Computed properties of AuInBr4 (C2/m)

The starting structure is that of CdCl2 (R-3m), with Cl replaced by Br and Cd replaced by equal parts of Au and In in one ordered arrangement.

Structure relaxed by PBE+D3(BJ) in the program VASP. Also run on that structure: G0W0@PBE (ABINIT).

Computing times, on virtual CPUs of a shared server
Method | k-points | One run
PBE+D3(BJ) (VASP) | 7×7×4 | not given
r2SCAN (GPAW) | 7×7×4 | 6.3 min on 6 CPUs
HSEsol (VASP) | 4×4×2 | not given
G0W0@PBE (ABINIT) | 3×3×2 | not given
One run is the wall time to compute the 6-atom cell from scratch, at fixed geometry with those k-points, plus any analysis of its bands, orbitals and charges, which differs between methods.

A machine-learned potential finds that this structure, once disturbed, distorts and gains at least 82 meV per atom. The G0W0@PBE gap is rough, as its k-mesh is coarse. The formation energy's elemental references include the Br2 molecule.

The crystal is monoclinic (C2/m). Its primitive cell in JSON:
{"lattice_angstrom": [[6.2806, -1.9871, 0.0175], [6.2806, 1.9871, 0.0175], [-1.1918, 0.0, 7.0663]], "species": ["Br", "Br", "Br", "Br", "In", "Au"], "fractional": [[0.8843, 0.8843, 0.6498], [0.6314, 0.6314, 0.9013], [0.3686, 0.3686, 0.0987], [0.1157, 0.1157, 0.3502], [0.0, 0.0, 0.0], [0.5, 0.5, 0.5]]}

Property | Method and value
Band gap (eV) | PBE+D3(BJ) gives 0.49, G0W0@PBE gives 1.62
Formation energy (eV/atom) | PBE+D3(BJ) gives −0.654
Volume per atom (Å³) | PBE+D3(BJ) gives 29.41
Harmonic-mean electron mass (m_e) | PBE+D3(BJ) gives 0.335

In PBE+D3(BJ) the gap is indirect; the valence edge is mainly Au d and Br p; the conduction edge is mainly In s and Br p. Local-orbital LDA in the program SIESTA disagrees on the volume per atom, giving 26.94 Å³.

At 0 K, PBE+D3(BJ) finds it unstable, with imaginary vibration at the zone centre (down to 58i cm⁻¹).